Relaxed structures: PtIn5

In PtIn5, one In atom in 20 (site 2 of 3) was replaced by Zn or Sn. All runs used one cell of 24 atoms, in which the atoms and the lattice relaxed.

PtIn5 (Fmmm), relaxed in PBEsol:
{"group": "Fmmm", "cell": {"a": 9.923, "b": 9.934, "c": 11.024}, "sites": [["In", "8e", 0.25, 0.25, 0], ["In", "16m", 0, 0.1504, 0.1419], ["In", "16n", 0.1506, 0, 0.3579], ["Pt", "8f", 0.25, 0.25, 0.25]]}

PtIn5 (Fmmm), relaxed in HSE06:
{"group": "Fmmm", "cell": {"a": 10.018, "b": 10.025, "c": 11.06}, "sites": [["In", "8e", 0.25, 0.25, 0], ["In", "16m", 0, 0.1504, 0.3576], ["In", "16n", 0.1506, 0, 0.1424], ["Pt", "8f", 0.25, 0.25, 0.25]]}

PtIn5 (Fmmm), relaxed in HISS:
{"group": "Fmmm", "cell": {"a": 9.969, "b": 9.976, "c": 10.993}, "sites": [["In", "8e", 0.25, 0.25, 0], ["In", "16m", 0, 0.1501, 0.1425], ["In", "16n", 0.1504, 0, 0.3576], ["Pt", "8f", 0.25, 0.25, 0.25]]}

Zn substituting for In (site 2 of 3) in PtIn5 (Fmmm), 1 in 20, relaxed in PBEsol:
24
Lattice="0.0031 4.9376 -5.479 -0.0031 4.9376 5.479 9.8899 0 -0.1554" pbc="T T T"
In 5.853 4.938 -4.355
In 8.869 4.938 -4.377
In 9.889 2.455 -2.875
In 9.889 7.42 -2.875
In 7.405 1.486 -1.286
In 5.862 4.938 -1.338
In 8.92 4.938 -1.258
In 7.405 8.39 -1.286
In 2.505 3.462 -1.201
In 2.505 6.413 -1.201
Pt 4.951 2.497 -0.118
Pt 4.951 7.378 -0.118
Pt 0.02 2.476 0.023
Pt 0.02 7.399 0.023
Zn 4.048 4.938 0.918
In 7.419 3.46 1.064
In 7.419 6.415 1.064
In 2.488 1.492 1.174
In 1.207 4.938 1.242
In 2.488 8.383 1.174
In 4.882 2.674 2.6
In 4.882 7.201 2.6
In 3.879 4.938 4.2
In 0.923 4.938 4.338

Zn substituting for In (site 2 of 3) in PtIn5 (Fmmm), 1 in 20, relaxed in r2SCAN:
24
Lattice="0.0056 4.9988 -5.4756 -0.0056 4.9988 5.4756 9.9908 0 -0.1599" pbc="T T T"
In 5.921 4.999 -4.352
In 8.966 4.999 -4.392
In 0.002 2.489 -2.718
In 0.002 7.508 -2.718
In 7.481 1.499 -1.285
In 5.907 4.999 -1.319
In 9.005 4.999 -1.263
In 7.481 8.499 -1.285
In 2.539 3.509 -1.189
In 2.539 6.489 -1.189
Pt 5.006 2.527 -0.124
Pt 5.006 7.471 -0.124
Pt 0.022 2.502 0.021
Pt 0.022 7.496 0.021
Zn 4.061 4.999 0.932
In 7.495 3.506 1.051
In 7.495 6.492 1.051
In 2.514 1.506 1.169
In 1.195 4.999 1.228
In 2.514 8.492 1.169
In 4.932 2.708 2.592
In 4.932 7.289 2.592
In 3.928 4.999 4.197
In 0.946 4.999 4.334

Zn substituting for In (site 2 of 3) in PtIn5 (Fmmm), 1 in 20, relaxed in HSE06:
24
Lattice="0.007 5.0028 -5.4785 -0.007 5.0028 5.4785 9.9914 0 -0.1624" pbc="T T T"
In 5.917 5.003 -4.371
In 8.966 5.003 -4.394
In 0.012 2.495 -2.72
In 0.012 7.511 -2.72
In 7.483 1.503 -1.291
In 5.91 5.003 -1.321
In 9.007 5.003 -1.269
In 7.483 8.502 -1.291
In 2.536 3.512 -1.189
In 2.536 6.494 -1.189
Pt 5.003 2.525 -0.12
Pt 5.003 7.48 -0.12
Pt 0.012 2.5 0.02
Pt 0.012 7.506 0.02
Zn 4.082 5.003 0.96
In 7.494 3.506 1.052
In 7.494 6.5 1.052
In 2.514 1.508 1.161
In 1.18 5.003 1.229
In 2.514 8.498 1.161
In 4.942 2.677 2.601
In 4.942 7.329 2.601
In 3.927 5.003 4.172
In 0.934 5.003 4.339

Zn substituting for In (site 2 of 3) in PtIn5 (Fmmm), 1 in 20, relaxed in HISS:
24
Lattice="0.0095 4.9888 -5.4301 -0.0095 4.9888 5.4301 9.9512 0 -0.1656" pbc="T T T"
In 8.937 4.989 -4.368
In 5.902 4.989 -4.328
In 0.015 2.489 -2.693
In 0.015 7.489 -2.693
In 7.455 1.495 -1.284
In 5.872 4.989 -1.305
In 8.965 4.989 -1.271
In 7.455 8.482 -1.284
In 2.53 3.504 -1.173
In 2.53 6.474 -1.173
Pt 4.986 2.51 -0.126
Pt 4.986 7.467 -0.126
Pt 0.015 2.493 0.025
Pt 0.015 7.485 0.025
In 7.463 3.497 1.031
Zn 4.049 4.989 0.966
In 7.463 6.481 1.031
In 2.505 1.5 1.151
In 1.15 4.989 1.207
In 2.505 8.478 1.151
In 4.922 2.673 2.573
In 4.922 7.305 2.573
In 3.916 4.989 4.138
In 0.94 4.989 4.296

Sn substituting for In (site 2 of 3) in PtIn5 (Fmmm), 1 in 20, relaxed in PBEsol:
24
Lattice="-0.0547 4.9505 -5.5602 0.0547 4.9505 5.5602 9.8927 0 -0.0526" pbc="T T T"
In 5.895 4.951 -4.394
In 8.876 4.951 -4.418
In 4.935 2.498 -2.783
In 4.935 7.403 -2.783
In 8.912 4.951 -1.263
In 7.409 1.49 -1.237
In 2.449 3.456 -1.239
In 5.95 4.951 -1.239
In 2.449 6.445 -1.239
In 7.409 8.411 -1.237
Pt 0.013 2.474 -0.006
Pt 4.932 2.49 -0.004
Pt 0.013 7.427 -0.006
Pt 4.932 7.412 -0.004
In 2.482 1.49 1.194
In 7.433 3.462 1.165
In 0.954 4.951 1.191
Sn 3.956 4.951 1.166
In 7.433 6.439 1.165
In 2.482 8.411 1.194
In 9.907 2.478 2.722
In 9.907 7.423 2.722
In 1.042 4.951 4.341
In 4.008 4.951 4.362

Sn substituting for In (site 2 of 3) in PtIn5 (Fmmm), 1 in 20, relaxed in r2SCAN:
24
Lattice="-0.056 5.0054 -5.5472 0.056 5.0054 5.5472 10.0229 0 -0.0514" pbc="T T T"
In 5.977 5.005 -4.391
In 8.988 5.005 -4.414
In 5.001 2.521 -2.775
In 5.001 7.49 -2.775
In 9.027 5.005 -1.252
In 7.507 1.505 -1.225
In 2.479 3.494 -1.236
In 6.036 5.005 -1.228
In 2.479 6.516 -1.236
In 7.507 8.505 -1.225
Pt 0.018 2.505 -0.007
Pt 4.993 2.519 0
Pt 0.018 7.506 -0.007
Pt 4.993 7.492 0
Sn 4 5.005 1.146
In 2.514 1.505 1.188
In 7.533 3.504 1.158
In 0.978 5.005 1.182
In 7.533 6.507 1.158
In 2.514 8.506 1.188
In 10.035 2.51 2.714
In 10.035 7.501 2.714
In 1.059 5.005 4.342
In 4.048 5.005 4.364

Sn substituting for In (site 2 of 3) in PtIn5 (Fmmm), 1 in 20, relaxed in HSE06:
24
Lattice="-0.0556 5.0022 -5.5531 0.0556 5.0022 5.5531 10.0164 0 -0.0522" pbc="T T T"
In 5.971 5.002 -4.394
In 8.986 5.002 -4.42
In 4.996 2.516 -2.78
In 4.996 7.488 -2.78
In 9.021 5.002 -1.255
In 7.502 1.507 -1.228
In 2.479 3.489 -1.236
In 6.026 5.002 -1.229
In 2.479 6.516 -1.236
In 7.502 8.498 -1.228
Pt 0.017 2.503 -0.006
Pt 4.991 2.519 -0.002
Pt 0.017 7.502 -0.006
Pt 4.991 7.485 -0.002
Sn 3.999 5.002 1.147
In 2.513 1.506 1.191
In 7.528 3.5 1.158
In 0.976 5.002 1.18
In 7.528 6.504 1.158
In 2.513 8.498 1.191
In 10.03 2.509 2.717
In 10.03 7.496 2.717
In 1.058 5.002 4.347
In 4.048 5.002 4.368

Sn substituting for In (site 2 of 3) in PtIn5 (Fmmm), 1 in 20, relaxed in HISS:
24
Lattice="-0.0533 4.9768 -5.5147 0.0533 4.9768 5.5147 9.9724 0 -0.0554" pbc="T T T"
In 5.951 4.977 -4.366
In 8.945 4.977 -4.392
In 4.977 2.507 -2.761
In 4.977 7.446 -2.761
In 8.976 4.977 -1.251
In 7.47 1.497 -1.222
In 2.467 3.473 -1.232
In 6.002 4.977 -1.219
In 2.467 6.481 -1.232
In 7.47 8.456 -1.222
Pt 0.016 2.492 -0.008
Pt 4.968 2.507 -0.002
Pt 4.968 7.447 -0.002
Pt 0.016 7.462 -0.008
In 7.495 3.485 1.15
Sn 3.977 4.977 1.141
In 7.495 6.469 1.15
In 2.502 1.496 1.182
In 0.976 4.977 1.169
In 2.502 8.457 1.182
In 9.986 2.496 2.693
In 9.986 7.457 2.693
In 1.053 4.977 4.315
In 4.024 4.977 4.338
